Relaxed structures: Ti2ZrCN2

One point defect at a time was put into Ti2ZrCN2: N-on-C antisite; Ti vacancy (next to 4 C and 2 N). The perfect cell has 30 atoms. Its lattice was held, and the atoms relaxed.

A neutral N-on-C antisite in Ti2ZrCN2 (I4mm), 30-atom cell, relaxed in r2SCAN (VASP):
{"group": "I4", "cell": {"a": 6.952, "c": 13.336}, "sites": [["C", "8c", 0.1006, 0.3005, 0.7288], ["N", "2a", 0, 0, 0.2287], ["N", "2a", 0, 0, 0.5681], ["N", "2a", 0, 0, 0.9041], ["N", "8c", 0.0993, 0.2992, 0.07], ["N", "8c", 0.0996, 0.2991, 0.4021], ["Ti", "2a", 0, 0, 0.0756], ["Ti", "2a", 0, 0, 0.7265], ["Ti", "8c", 0.0992, 0.2996, 0.5742], ["Ti", "8c", 0.1032, 0.3033, 0.2266], ["Zr", "2a", 0, 0, 0.3966], ["Zr", "8c", 0.0997, 0.2997, 0.8985]]}

A neutral N-on-C antisite in Ti2ZrCN2 (I4mm), 30-atom cell, relaxed in PBEsol (VASP):
{"group": "I4", "cell": {"a": 6.903, "c": 13.21}, "sites": [["C", "8c", 0.1004, 0.3004, 0.7286], ["N", "2a", 0, 0, 0.2285], ["N", "2a", 0, 0, 0.5687], ["N", "2a", 0, 0, 0.9035], ["N", "8c", 0.0995, 0.2994, 0.0705], ["N", "8c", 0.0997, 0.2992, 0.4017], ["Ti", "2a", 0, 0, 0.0747], ["Ti", "2a", 0, 0, 0.727], ["Ti", "8c", 0.0994, 0.2996, 0.5732], ["Ti", "8c", 0.1024, 0.3025, 0.2271], ["Zr", "2a", 0, 0, 0.3971], ["Zr", "8c", 0.0997, 0.2997, 0.8991]]}

A neutral Ti vacancy (next to 4 C and 2 N) in Ti2ZrCN2 (I4mm), 30-atom cell, relaxed in r2SCAN (VASP):
{"group": "I4", "cell": {"a": 6.952, "c": 13.336}, "sites": [["C", "2a", 0, 0, 0.6269], ["C", "8c", 0.103, 0.3098, 0.1275], ["N", "2a", 0, 0, 0.3156], ["N", "2a", 0, 0, 0.9625], ["N", "8c", 0.1002, 0.3004, 0.8001], ["N", "8c", 0.1035, 0.3006, 0.4709], ["Ti", "2a", 0, 0, 0.4746], ["Ti", "8c", 0.094, 0.2919, 0.9775], ["Ti", "8c", 0.1074, 0.3003, 0.6266], ["Zr", "2a", 0, 0, 0.7947], ["Zr", "8c", 0.0986, 0.2978, 0.2971]]}

A neutral Ti vacancy (next to 4 C and 2 N) in Ti2ZrCN2 (I4mm), 30-atom cell, relaxed in PBEsol (VASP):
{"group": "I4", "cell": {"a": 6.903, "c": 13.21}, "sites": [["C", "2a", 0, 0, 0.627], ["C", "8c", 0.1025, 0.3082, 0.1273], ["N", "2a", 0, 0, 0.315], ["N", "2a", 0, 0, 0.9637], ["N", "8c", 0.1001, 0.3001, 0.7999], ["N", "8c", 0.1029, 0.3003, 0.4711], ["Ti", "2a", 0, 0, 0.4741], ["Ti", "8c", 0.0948, 0.2928, 0.976], ["Ti", "8c", 0.1073, 0.3004, 0.6271], ["Zr", "2a", 0, 0, 0.7953], ["Zr", "8c", 0.0987, 0.2979, 0.2979]]}
